Crystal record: Li2Ba2PBi (P-6m2)

Li2Ba2PBi was built from Li2Ba2SbBi (P-6m2) by replacing Sb by P.

How was it computed?
Structure relaxed by HSE06 in the program VASP. Relaxed separately: r2SCAN (VASP) and the machine-learned potential PET-OMat-S.

Computing times, on virtual CPUs of a shared Intel Xeon server
Method | k-points | One run
HSE06 (VASP) | 4×4×2 | 5 min on 2 CPUs
r2SCAN (VASP) | 7×7×3 | 2.5 min on 1 CPU
mBJ (VASP) | 7×7×3 | 2.6 min on 1 CPU
PBE0 (VASP) | 4×4×2 | 1.7 min on 6 CPUs
PET-OMat-S | n/a | under 1 s on 1 CPU
One run is the wall time to compute the 6-atom cell from scratch, at fixed geometry with those k-points, plus any analysis of its bands, orbitals and charges, which differs between methods. Semilocal runs correct the energies, forces and stresses of HSE06 (VASP) for a coarse k-mesh, and a single run's time leaves them out.

Spin-orbit coupling is left out of the properties listed below, though the crystal holds Bi. The formation energy's elemental references include orthorhombic P. The HSE06 k-mesh is coarse, which can put its gap about 0.05 eV off.

What does the calculation predict?
Band gap (eV): HSE06 gives 1.17, r2SCAN gives 0.98
Formation energy (eV/atom): HSE06 gives −0.983, r2SCAN gives −1.037, PET-OMat-S gives −0.832
Volume per atom (Å³): HSE06 gives 29.21, r2SCAN gives 29.46, PET-OMat-S gives 29.87
Bulk modulus (GPa): PET-OMat-S gives 31
Harmonic-mean hole mass (m_e): HSE06 gives 0.27, r2SCAN gives 0.29

In HSE06 the valence edge is mainly Bi p; the conduction edge is mainly Ba d. PBE0 typically makes a semiconductor's gap 0.5 eV too wide. The hybrid PBE0 in the program VASP disagrees on the band gap, giving 1.79 eV. WC in the program GPAW disagrees on the band gap, giving 0.53 eV.

What is known of its stability?
At 0 K, PBEsol in the program VASP finds no imaginary vibration at the zone centre.

Where are the atoms?
data_Li2Ba2PBi
_symmetry_space_group_name_H-M 'P-6m2'
_symmetry_Int_Tables_number 187
_cell_length_a 4.748
_cell_length_b 4.748
_cell_length_c 8.976
_cell_angle_alpha 90
_cell_angle_beta 90
_cell_angle_gamma 120
loop_
_atom_site_label
_atom_site_fract_x
_atom_site_fract_y
_atom_site_fract_z
Li1 0 0 0
Li2 0.3333 0.6667 0.5
P1 0.3333 0.6667 0
Ba1 0.6667 0.3333 0.2338
Bi1 0 0 0.5